Computed properties of W2NbC3 (Cm)

This crystal was built from W2MoC3 (Cm; itself made from WC by substitution) by replacing Mo by Nb.

VASP relaxed the cell in r2SCAN, with PBE PAW potentials (C, Nb_sv, W_sv), a 520 eV cutoff, Gaussian smearing of 0.1 eV. A copy was also relaxed with the machine-learned potential SevenNet-l3i5.

Computing times, on virtual CPUs of a shared server
Method | k-points | One run
r2SCAN (VASP) | 13×13×3 | not given
r2SCAN (GPAW) | 13×13×3 | 9.2 min on 8 CPUs
SCAN (VASP) | 13×13×3 | not given
SevenNet-l3i5 | n/a | under 1 s on 1 CPU
One run is the wall time to compute the 12-atom cell from scratch, at fixed geometry with those k-points, plus any analysis of its bands, orbitals and charges, which differs between methods.

The density of states is a broadened average over interpolated bands, and can be 20% or more from the value at the Fermi level itself. The formation energy's elemental references include diamond-cubic C.

data_W2NbC3
_symmetry_space_group_name_H-M 'Cm'
_symmetry_Int_Tables_number 8
_cell_length_a 7.623
_cell_length_b 2.958
_cell_length_c 11.798
_cell_angle_alpha 90
_cell_angle_beta 102.68
_cell_angle_gamma 90
loop_
_atom_site_label
_atom_site_fract_x
_atom_site_fract_y
_atom_site_fract_z
C1 0.7211 0 0.0296
C2 0.0554 0 0.1924
C3 0.3866 0 0.3524
C4 0.7236 0 0.5224
C5 0.0578 0 0.7025
C6 0.3886 0 0.8675
Nb1 0.0037 0 0.4957
Nb2 0.3316 0 0.6703
W1 0.9985 0 0.0018
W2 0.3332 0 0.1653
W3 0.6692 0 0.3293
W4 0.664 0 0.8375

Property | Method and value
Formation energy (eV/atom) | r2SCAN gives −0.223, SevenNet-l3i5 gives −0.162
Volume per atom (Å³) | r2SCAN gives 10.81, SevenNet-l3i5 gives 10.81
Bulk modulus (GPa) | SevenNet-l3i5 gives 301
Density of states within 0.4 eV of E_F (states/eV per atom) | r2SCAN gives 0.35

It has no band gap in r2SCAN, and the states at the Fermi level are mainly Nb d and W d.

At 0 K, SevenNet-l3i5 finds no imaginary vibration in a supercell of 48 atoms.